Relaxed structures: Ba2AlBiO6

In Ba2AlBiO6, every Ba atom was replaced by Ca or Pb. Each began in the structure of Ba2AlBiO6, and the atoms and the lattice relaxed within its symmetry.

Ba2AlBiO6 (Fm-3m), relaxed in SOGGA (VASP):
{"group": "Fm-3m", "cell": {"a": 8.086}, "sites": [["Al", "4b", 0, 0, 0.5], ["Ba", "8c", 0.25, 0.25, 0.25], ["Bi", "4a", 0, 0, 0], ["O", "24e", 0, 0, 0.2604]]}

Ba2AlBiO6 (Fm-3m), relaxed in r2SCAN+rVV10 (VASP):
{"group": "Fm-3m", "cell": {"a": 8.116}, "sites": [["Al", "4b", 0, 0, 0.5], ["Ba", "8c", 0.25, 0.25, 0.25], ["Bi", "4a", 0, 0, 0], ["O", "24e", 0, 0, 0.2607]]}

Ca2AlBiO6 (Fm-3m), unstable to distortion according to a learned potential, relaxed in HSE06 (VASP):
{"group": "Fm-3m", "cell": {"a": 7.821}, "sites": [["Al", "4b", 0, 0, 0.5], ["Bi", "4a", 0, 0, 0], ["Ca", "8c", 0.25, 0.25, 0.25], ["O", "24e", 0, 0, 0.2596]]}

Ca2AlBiO6 (Fm-3m), unstable to distortion according to a learned potential, relaxed in PBEsol (VASP):
{"group": "Fm-3m", "cell": {"a": 7.84}, "sites": [["Al", "4b", 0, 0, 0.5], ["Bi", "4a", 0, 0, 0], ["Ca", "8c", 0.25, 0.25, 0.25], ["O", "24e", 0, 0, 0.2608]]}

Ca2AlBiO6 (Fm-3m), unstable to distortion according to a learned potential, relaxed in SOGGA (VASP):
{"group": "Fm-3m", "cell": {"a": 7.827}, "sites": [["Al", "4b", 0, 0, 0.5], ["Bi", "4a", 0, 0, 0], ["Ca", "8c", 0.25, 0.25, 0.25], ["O", "24e", 0, 0, 0.2608]]}

Ca2AlBiO6 (Fm-3m), unstable to distortion according to a learned potential, relaxed in r2SCAN+rVV10 (VASP):
{"group": "Fm-3m", "cell": {"a": 7.834}, "sites": [["Al", "4b", 0, 0, 0.5], ["Bi", "4a", 0, 0, 0], ["Ca", "8c", 0.25, 0.25, 0.25], ["O", "24e", 0, 0, 0.2614]]}

Pb2AlBiO6 (Fm-3m), unstable to distortion according to a learned potential, relaxed in HSE06 (VASP):
{"group": "Fm-3m", "cell": {"a": 7.975}, "sites": [["Al", "4b", 0, 0, 0.5], ["Bi", "4a", 0, 0, 0], ["O", "24e", 0, 0, 0.2593], ["Pb", "8c", 0.25, 0.25, 0.25]]}

Pb2AlBiO6 (Fm-3m), unstable to distortion according to a learned potential, relaxed in PBEsol (VASP):
{"group": "Fm-3m", "cell": {"a": 7.988}, "sites": [["Al", "4b", 0, 0, 0.5], ["Bi", "4a", 0, 0, 0], ["O", "24e", 0, 0, 0.261], ["Pb", "8c", 0.25, 0.25, 0.25]]}

Pb2AlBiO6 (Fm-3m), unstable to distortion according to a learned potential, relaxed in SOGGA (VASP):
{"group": "Fm-3m", "cell": {"a": 7.968}, "sites": [["Al", "4b", 0, 0, 0.5], ["Bi", "4a", 0, 0, 0], ["O", "24e", 0, 0, 0.261], ["Pb", "8c", 0.25, 0.25, 0.25]]}

Pb2AlBiO6 (Fm-3m), unstable to distortion according to a learned potential, relaxed in r2SCAN+rVV10 (VASP):
{"group": "Fm-3m", "cell": {"a": 7.963}, "sites": [["Al", "4b", 0, 0, 0.5], ["Bi", "4a", 0, 0, 0], ["O", "24e", 0, 0, 0.2614], ["Pb", "8c", 0.25, 0.25, 0.25]]}

Pb2AlBiO6 (Fm-3m), held on the lattice of Ba2AlBiO6, relaxed in HSE06 (VASP):
{"group": "Fm-3m", "cell": {"a": 8.1}, "sites": [["Al", "4b", 0, 0, 0.5], ["Bi", "4a", 0, 0, 0], ["O", "24e", 0, 0, 0.2587], ["Pb", "8c", 0.25, 0.25, 0.25]]}

Pb2AlBiO6 (Fm-3m), held on the lattice of Ba2AlBiO6, relaxed in PBEsol (VASP):
{"group": "Fm-3m", "cell": {"a": 8.107}, "sites": [["Al", "4b", 0, 0, 0.5], ["Bi", "4a", 0, 0, 0], ["O", "24e", 0, 0, 0.2608], ["Pb", "8c", 0.25, 0.25, 0.25]]}

Pb2AlBiO6 (Fm-3m), held on the lattice of Ba2AlBiO6, relaxed in r2SCAN (VASP):
{"group": "Fm-3m", "cell": {"a": 8.132}, "sites": [["Al", "4b", 0, 0, 0.5], ["Bi", "4a", 0, 0, 0], ["O", "24e", 0, 0, 0.2603], ["Pb", "8c", 0.25, 0.25, 0.25]]}

Pb2AlBiO6 (Fm-3m), held on the lattice of Ba2AlBiO6, relaxed in SOGGA (VASP):
{"group": "Fm-3m", "cell": {"a": 8.086}, "sites": [["Al", "4b", 0, 0, 0.5], ["Bi", "4a", 0, 0, 0], ["O", "24e", 0, 0, 0.2607], ["Pb", "8c", 0.25, 0.25, 0.25]]}

Pb2AlBiO6 (Fm-3m), held on the lattice of Ba2AlBiO6, relaxed in r2SCAN+rVV10 (VASP):
{"group": "Fm-3m", "cell": {"a": 8.116}, "sites": [["Al", "4b", 0, 0, 0.5], ["Bi", "4a", 0, 0, 0], ["O", "24e", 0, 0, 0.2608], ["Pb", "8c", 0.25, 0.25, 0.25]]}
